Crystal record: BaSrRh4Ge2As2 (Amm2)

BaSrRh4Ge2As2 was modelled from BaRh2GeP (I4mm) by replacing P by As, then replacing 50% of the Ba by Sr in an ordered pattern.

The geometry is from r2SCAN (our DFT code, 500 eV cutoff) under symmetry constraints. Values from the hybrid HSE06 (our DFT code) and PBEsol (our DFT code) follow a separate relaxation.

Computing times, on virtual CPUs of a shared AMD EPYC server
Method | k-points | One run
r2SCAN (our DFT code) | 6×5×6 | 1.9 min on 1 CPU
PBEsol (our DFT code) | 6×5×6 | 78 s on 1 CPU
revTPSS (VASP) | 6×5×6 | not given
mBEEF (VASP) | 6×5×6 | not given
HISS (our DFT code) | 6×5×6 | 1.7 min on 8 CPUs
HSE06 (our DFT code) | 6×5×6 | 2.1 min on 8 CPUs
One run is the wall time to compute the 10-atom cell from scratch, at fixed geometry with those k-points, plus any analysis of its bands, orbitals and charges, which differs between methods.

HSE06 tends to make a metal's bands too wide and its moments too large, so a GGA is often nearer to measurement. The density of states is a broadened average over interpolated bands, and can be 20% or more from the value at the Fermi level itself.

The crystal is orthorhombic (Amm2). Its primitive cell in POSCAR format:
BaSrRh4Ge2As2
1.0
4.0977 -4.095 0
4.0956 4.0983 0
2.0489 -2.0475 6.1896
As Ge Rh Sr Ba
2 2 4 1 1
Direct
0.6332 0 0.7337
0.1394 0.5 0.7211
0.8482 0.5 0.3036
0.351 0 0.298
0.4937 0.247 0.514
0.9923 0.753 0.514
0.9923 0.247 0.514
0.4937 0.753 0.514
0.998 0 0.0039
0.4963 0.5 0.0074

Property | Method and value
Formation energy (eV/atom) | r2SCAN gives −0.875, HSE06 gives −0.949, PBEsol gives −0.801
Volume per atom (Å³) | r2SCAN gives 20.78, HSE06 gives 20.44, PBEsol gives 19.90
Bulk modulus (GPa) | HSE06 gives 76, PBEsol gives 73
Density of states within 0.4 eV of E_F (states/eV per atom) | r2SCAN gives 0.42, HSE06 gives 0.29, PBEsol gives 0.47
Shear modulus (GPa) | HSE06 gives 45, PBEsol gives 40
Debye temperature from elasticity (K) | HSE06 gives 294, PBEsol gives 278

It has no band gap in r2SCAN. It has none in HISS or HSE06 either.

At 0 K, r2SCAN finds no imaginary vibration at the zone centre. Its r2SCAN energy of mixing from BaRh2GeAs and SrRh2GeAs in the I4mm structure is +11 meV/atom.